Orthorhombic Zr2TiNbN4 from first principles

This crystal was derived from Hf2TiNbN4 (Pmmm; itself made from HfN by substitution) by replacing Hf by Zr.

How was it computed?
Structure relaxed by PBEsol in the program VASP. Relaxed separately: the machine-learned potential MACE-MPA-0.

Computing times, on virtual CPUs of a shared server
Method | k-points | One run
PBEsol (VASP) | 12×9×6 | 5.8 min on 1 CPU
LAK (VASP) | 12×9×6 | 5.6 min on 4 CPUs
MACE-MPA-0 | n/a | under 1 s on 1 CPU
One run is the wall time to compute the 8-atom cell from scratch, at fixed geometry with those k-points, plus any analysis of its bands, orbitals and charges, which differs between methods.

The density of states is a broadened average over interpolated bands, and can be 20% or more from the value at the Fermi level itself.

Where are the atoms?
The crystal is orthorhombic (Pmmm). Its primitive cell in extended XYZ format, in Å:
8
Lattice="0 0 3.1291 -4.4322 0 0 0 -6.2927 0" pbc="T T T"
N -2.216 -1.507 0
N -2.216 -4.786 0
N 0 0 1.565
N 0 -3.146 1.565
Ti -2.216 0 1.565
Nb -2.216 -3.146 1.565
Zr 0 -4.724 0
Zr 0 -1.569 0

What is known of its stability?
At 0 K, local-orbital AM05 in the program SIESTA finds no imaginary vibration at the zone centre, though MACE-MPA-0 finds it unstable, with imaginary vibration in a supercell of 32 atoms (down to 50i cm⁻¹).

What does the calculation predict?
Formation energy (eV/atom): PBEsol gives −1.736, MACE-MPA-0 gives −1.527
Volume per atom (Å³): PBEsol gives 10.91, MACE-MPA-0 gives 11.35
Bulk modulus (GPa): MACE-MPA-0 gives 270
Density of states at E_F (states/eV per atom): PBEsol gives 0.39
Highest phonon at Γ (cm⁻¹): MACE-MPA-0 gives 533

It has no band gap in PBEsol, and the states at the Fermi level are mainly Ti d, Nb d and Zr d.